Relaxed structures: SrTeO3

In SrTeO3, one O atom in 24 (site 3 of 3) was replaced by P or S. All runs used one cell of 40 atoms, in which the atoms and the lattice relaxed.

SrTeO3 (P21/c), relaxed in r2SCAN+rVV10:
{"group": "P2_1/c", "cell": {"a": 6.717, "b": 7.197, "c": 8.671, "beta": 126.94}, "sites": [["O", "4e", 0.0872, 0.1825, 0.4784], ["O", "4e", 0.2273, 0.5298, 0.441], ["O", "4e", 0.3924, 0.0944, 0.3213], ["Sr", "4e", 0.1353, 0.6303, 0.8668], ["Te", "4e", 0.3771, 0.1715, 0.1084]]}

SrTeO3 (P21/c), relaxed in CAM-B3LYP:
{"group": "P2_1/c", "cell": {"a": 6.866, "b": 7.25, "c": 8.733, "beta": 126.24}, "sites": [["O", "4e", 0.0915, 0.1865, 0.4841], ["O", "4e", 0.2169, 0.5294, 0.4311], ["O", "4e", 0.3973, 0.0824, 0.314], ["Sr", "4e", 0.1438, 0.6255, 0.8732], ["Te", "4e", 0.3657, 0.1653, 0.0994]]}

P substituting for O (site 3 of 3) in SrTeO3 (P21/c), 1 in 24, spin-polarized, relaxed in r2SCAN:
40
Lattice="5.2295 0.0982 -7.1202 6.9122 -7.108 0.1287 -7.0339 -7.2163 -0.0102" pbc="T T T"
O 4.622 -4.851 -6.886
O 4.151 -11.98 -6.774
O 3.254 -7.233 -6.657
Te 0.221 -8.25 -6.413
O 10.221 -7.286 -6.437
Te 7.058 -8.353 -6.328
Sr 3.368 -9.697 -6.136
Sr 3.844 -2.527 -5.967
O 1.324 -11.282 -5.811
O 2.109 -4.33 -5.482
O -0.784 -7.723 -4.918
O 6.161 -7.602 -4.865
Sr -2.78 -6.167 -4.452
Sr 4.105 -6.095 -4.496
Te 0.752 -4.747 -4.281
Te 7.408 -4.703 -4.328
O 4.638 -10.822 -4.223
O 3.259 -8.412 -3.769
O 4.595 -3.713 -3.83
O 3.386 -1.227 -3.566
O 1.674 -12.967 -3.46
O 1.819 -5.856 -3.201
O 0.503 -10.496 -3.132
O 0.759 -3.318 -3.084
Te 4.686 -9.411 -2.988
Te -2.379 -9.49 -2.663
Sr 0.879 -8.076 -2.587
Sr 7.889 -7.999 -2.541
O -1.15 -6.412 -2.231
O 5.986 -6.4 -1.965
O 3.661 -2.918 -1.211
Sr 0.959 -11.817 -1.024
P 3.621 -10.33 -1.041
Sr 1.623 -4.512 -0.906
Te -2.008 -5.831 -0.662
Te 4.798 -6.016 -0.559
O -5.171 -6.933 -0.497
O 1.84 -7.057 -0.444
O 0.48 -9.454 -0.072
O 0.776 -2.229 -0.148

P substituting for O (site 3 of 3) in SrTeO3 (P21/c), 1 in 24, spin-polarized, relaxed in PBEsol:
40
Lattice="4.9924 0.0657 -6.9636 6.8637 -7.0551 0.2886 -6.9325 -7.1152 -0.2014" pbc="T T T"
O 4.395 -4.847 -6.77
O 3.982 -11.908 -6.564
O 2.957 -7.183 -6.512
Te 0.16 -8.186 -6.449
Te 6.877 -8.324 -6.198
O 9.839 -7.272 -6.08
Sr 3.217 -9.629 -6.023
Sr 3.631 -2.523 -5.873
O 8.045 -4.035 -5.584
O 1.871 -4.27 -5.443
O -0.82 -7.594 -4.949
O 5.968 -7.51 -4.756
Sr -2.844 -6.097 -4.512
Sr 3.906 -6.052 -4.454
O 4.646 -10.701 -4.183
Te 0.557 -4.736 -4.183
Te 7.17 -4.734 -4.07
O 4.534 -3.703 -3.828
O 3.144 -8.368 -3.695
O 3.267 -1.267 -3.487
O 1.631 -12.823 -3.416
O 0.372 -10.406 -3.06
O 1.73 -5.783 -3.124
O 0.57 -3.286 -2.988
Te 4.646 -9.294 -2.921
Te -2.307 -9.381 -2.82
Sr 0.943 -0.897 -2.576
Sr 0.856 -8.01 -2.527
O -1.239 -6.369 -2.283
O 5.957 -6.361 -1.736
O 3.716 -2.973 -1.131
Sr 0.97 -11.707 -1.018
P 3.63 -10.269 -0.956
Sr 1.614 -4.457 -0.87
O -4.947 -6.82 -0.704
Te -2.059 -5.737 -0.696
O 1.959 -6.986 -0.479
Te 4.718 -5.949 -0.365
O 0.492 -9.315 -0.155
O 0.783 -2.163 -0.175

P substituting for O (site 3 of 3) in SrTeO3 (P21/c), 1 in 24, spin-polarized, relaxed in r2SCAN+rVV10:
40
Lattice="5.214 0.1098 -7.0952 6.8019 -7.0724 0.0742 -6.9359 -7.1928 0.0586" pbc="T T T"
O 4.615 -4.815 -6.805
O 4.14 -11.918 -6.743
O 3.264 -7.202 -6.625
O 10.091 -7.235 -6.492
Te 7.056 -8.316 -6.292
Te 0.272 -8.233 -6.316
Sr 3.379 -9.64 -6.089
Sr 3.838 -2.493 -5.915
O 8.297 -4.061 -5.828
O 2.081 -4.318 -5.495
O -0.764 -7.737 -4.829
O 6.151 -7.583 -4.823
Sr 4.102 -6.068 -4.451
Te 7.317 -4.678 -4.366
Sr 4.089 -13.198 -4.315
Te 0.739 -4.747 -4.282
O 4.645 -10.766 -4.214
O 3.249 -8.371 -3.755
O 4.531 -3.693 -3.78
O 3.362 -1.192 -3.57
O 1.67 -12.91 -3.407
O 1.825 -5.837 -3.199
O 0.508 -10.44 -3.114
O 0.756 -3.308 -3.096
Te 4.682 -9.361 -2.971
Te -2.328 -9.431 -2.569
Sr 0.895 -8.047 -2.56
Sr 7.788 -7.961 -2.572
O -1.095 -6.341 -2.195
O 5.861 -6.352 -2.046
O 3.567 -2.848 -1.203
P 3.573 -10.286 -1.066
Sr 0.95 -11.772 -1.007
Sr 1.573 -4.498 -0.927
Te 4.684 -5.966 -0.627
Te -1.991 -5.795 -0.631
O 1.827 -7.02 -0.421
O -5.093 -6.908 -0.402
O 0.742 -2.22 -0.174
O 0.49 -9.426 -0.058

S substituting for O (site 3 of 3) in SrTeO3 (P21/c), 1 in 24, relaxed in r2SCAN:
40
Lattice="5.2819 0.0837 -7.1806 6.7964 -7.1631 -0.0201 -6.9333 -7.2897 0.0981" pbc="T T T"
O 4.327 -12.088 -7.089
O 5.868 -9.483 -7.123
O 4.533 -4.866 -6.967
O 3.385 -7.376 -6.769
O 10.247 -7.289 -6.599
Te 7.157 -8.347 -6.361
Sr 3.466 -9.852 -6.289
Te 0.318 -8.411 -6.334
Sr 3.76 -2.573 -6.055
O 1.472 -11.433 -5.741
O 1.744 -4.262 -5.733
O 6.243 -7.678 -4.864
O -0.631 -7.871 -4.812
Sr 4.191 -6.187 -4.585
Sr -2.63 -6.28 -4.387
O 4.527 -10.972 -4.254
Te 0.689 -4.814 -4.294
Te 7.446 -4.726 -4.343
O 3.326 -8.489 -4.016
O 4.508 -3.771 -3.936
O 3.392 -1.251 -3.66
O 1.92 -5.884 -3.351
O 1.78 -13.082 -3.345
Te 4.71 -9.457 -3.18
O 0.772 -3.377 -3.104
O 0.625 -10.599 -3.037
Sr 7.826 -8.072 -2.66
Te -2.327 -9.641 -2.639
Sr 1.011 -8.143 -2.618
O 5.683 -6.693 -2.219
O -1.014 -6.503 -2.227
S 3.52 -9.996 -1.268
O 3.534 -2.929 -1.318
Sr 1.299 -11.856 -0.854
Sr 1.551 -4.556 -0.91
Te 4.728 -6.077 -0.732
Te -2.014 -5.988 -0.721
O 1.702 -7.039 -0.409
O -5.164 -7.077 -0.346
O 0.703 -2.309 -0.082

S substituting for O (site 3 of 3) in SrTeO3 (P21/c), 1 in 24, relaxed in PBEsol:
40
Lattice="5.1144 0.085 -7.0396 6.7349 -7.1182 0.0955 -6.8506 -7.2264 -0.0028" pbc="T T T"
O 4.2 -12.05 -6.855
O 4.383 -4.85 -6.8
O 3.172 -7.324 -6.587
Te 0.278 -8.355 -6.304
O 9.917 -7.264 -6.325
Sr 3.358 -9.779 -6.159
Te 7.041 -8.316 -6.247
Sr 3.614 -2.562 -5.944
O 1.32 -11.296 -5.664
O 1.531 -4.168 -5.681
O -0.649 -7.777 -4.765
O 6.136 -7.622 -4.73
Sr 4.082 -6.154 -4.476
Sr -2.667 -6.221 -4.404
O 4.553 -10.869 -4.212
Te 0.548 -4.793 -4.199
Te 7.257 -4.715 -4.146
O 3.233 -8.441 -3.902
O 4.486 -3.74 -3.899
O 3.294 -1.258 -3.595
O 1.739 -12.963 -3.26
O 1.864 -5.807 -3.277
Te 4.696 -9.355 -3.1
O 0.628 -3.342 -3.001
O 0.508 -10.522 -2.922
Te -2.269 -9.536 -2.691
Sr 0.982 -8.081 -2.559
Sr 7.722 -8.008 -2.492
O -1.072 -6.476 -2.223
O 5.566 -6.665 -2.096
S 3.548 -10.022 -1.187
O 3.56 -2.951 -1.239
Sr 1.526 -4.506 -0.882
Sr 1.279 -11.765 -0.808
Te -2.052 -5.93 -0.696
Te 4.621 -6.018 -0.594
O -5.023 -7.009 -0.464
O 1.804 -6.974 -0.425
O 0.689 -2.266 -0.102
O 0.573 -9.444 -0.025

S substituting for O (site 3 of 3) in SrTeO3 (P21/c), 1 in 24, relaxed in r2SCAN+rVV10:
40
Lattice="5.2514 0.0774 -7.1486 6.7085 -7.1316 -0.0617 -6.8372 -7.2512 0.1329" pbc="T T T"
O 4.311 -12.037 -7.013
O 4.509 -4.839 -6.92
O 3.374 -7.349 -6.759
O 10.116 -7.267 -6.631
Te 0.364 -8.398 -6.257
Te 7.125 -8.331 -6.328
Sr 3.47 -9.796 -6.245
Sr 3.753 -2.554 -6.01
O 1.502 -11.407 -5.721
O 1.748 -4.281 -5.73
O -0.63 -7.888 -4.752
O 6.177 -7.682 -4.843
Sr 4.153 -6.15 -4.581
Sr -2.577 -6.227 -4.366
Te 7.353 -4.73 -4.372
Te 0.68 -4.817 -4.292
O 4.54 -10.903 -4.235
O 3.307 -8.44 -3.997
O 4.469 -3.757 -3.898
O 3.375 -1.23 -3.659
O 1.785 -13.029 -3.323
O 1.913 -5.869 -3.334
Te 4.703 -9.389 -3.156
O 0.771 -3.365 -3.123
O 0.619 -10.557 -3.041
Te -2.259 -9.575 -2.586
Sr 1.024 -8.123 -2.583
Sr 1.057 -0.921 -2.597
O 5.651 -6.613 -2.248
O -0.958 -6.43 -2.218
S 3.473 -9.954 -1.279
O 3.469 -2.876 -1.317
Sr 1.285 -11.817 -0.868
Sr 1.519 -4.547 -0.937
Te 4.651 -6.027 -0.777
Te -1.998 -5.945 -0.728
O 1.713 -7 -0.388
O -5.07 -7.039 -0.277
O 0.689 -2.3 -0.117
O 0.586 -9.52 0.019

S substituting for O (site 3 of 3) in SrTeO3 (P21/c), 1 in 24, relaxed in HSE06:
40
Lattice="5.2604 0.1028 -7.1732 6.8608 -7.1551 0.0668 -7.011 -7.294 0.0394" pbc="T T T"
O 5.847 -9.463 -7.065
O 4.501 -4.864 -6.974
O 3.336 -7.351 -6.721
O 10.306 -7.249 -6.48
Te 0.244 -8.367 -6.399
Te 7.138 -8.313 -6.359
Sr 3.417 -9.848 -6.283
Sr 3.719 -2.571 -6.062
O 1.402 -11.39 -5.72
O 1.7 -4.192 -5.691
O -0.631 -7.777 -4.866
O 6.273 -7.625 -4.855
Sr 4.195 -6.193 -4.549
Sr -2.696 -6.3 -4.394
Te 0.671 -4.77 -4.261
Te 7.488 -4.685 -4.26
O 4.488 -10.976 -4.239
O 3.315 -8.491 -3.973
O 4.523 -3.758 -3.945
O 3.386 -1.264 -3.628
O 1.736 -13.054 -3.34
O 1.896 -5.853 -3.349
Te 4.689 -9.473 -3.165
O 0.598 -10.576 -3.011
O 0.742 -3.362 -3.05
Te -2.404 -9.655 -2.693
Sr 0.965 -8.105 -2.639
Sr 7.841 -8.035 -2.616
O -1.11 -6.546 -2.213
O 5.671 -6.751 -2.135
O 3.59 -2.964 -1.3
S 3.576 -10.027 -1.222
Sr 1.573 -4.536 -0.868
Sr 1.289 -11.834 -0.837
Te -2.043 -6 -0.689
Te 4.78 -6.092 -0.64
O -5.242 -7.09 -0.445
O 1.695 -7.052 -0.43
O -0.978 -12.164 0.034
O 0.719 -2.311 -0.007

S substituting for O (site 3 of 3) in SrTeO3 (P21/c), 1 in 24, relaxed in CAM-B3LYP:
40
Lattice="5.2875 0.1164 -7.2027 6.9056 -7.1521 0.0876 -7.0675 -7.3015 0.038" pbc="T T T"
O 6.017 -2.196 -7.166
O 5.879 -9.47 -7.017
O 4.527 -4.864 -7.005
O 3.369 -7.355 -6.734
O 10.41 -7.222 -6.483
Te 0.221 -8.34 -6.429
Te 7.158 -8.28 -6.373
Sr 3.418 -9.856 -6.303
Sr 3.747 -2.567 -6.085
O 1.397 -11.382 -5.731
O 1.738 -4.151 -5.682
O -0.63 -7.734 -4.893
O 6.324 -7.568 -4.872
Sr 4.216 -6.195 -4.543
Sr -2.733 -6.321 -4.382
Te 0.694 -4.734 -4.274
Te 7.544 -4.656 -4.267
O 4.456 -11 -4.241
O 3.318 -8.498 -3.971
O 4.539 -3.76 -3.946
O 3.403 -1.269 -3.622
O 1.9 -5.835 -3.367
O 1.721 -13.041 -3.345
Te 4.683 -9.498 -3.175
O 0.607 -10.554 -3.024
O 0.758 -3.345 -3.047
Te -2.453 -9.674 -2.689
Sr 0.954 -8.078 -2.676
Sr 7.877 -8.012 -2.623
O -1.136 -6.57 -2.207
O 5.681 -6.787 -2.125
O 3.601 -2.976 -1.3
S 3.617 -10.049 -1.219
Sr 1.578 -4.531 -0.855
Sr 1.276 -11.82 -0.839
Te -2.043 -6.023 -0.673
Te 4.817 -6.109 -0.63
O -5.311 -7.091 -0.456
O 1.664 -7.066 -0.442
O -1.008 -12.149 -0.034
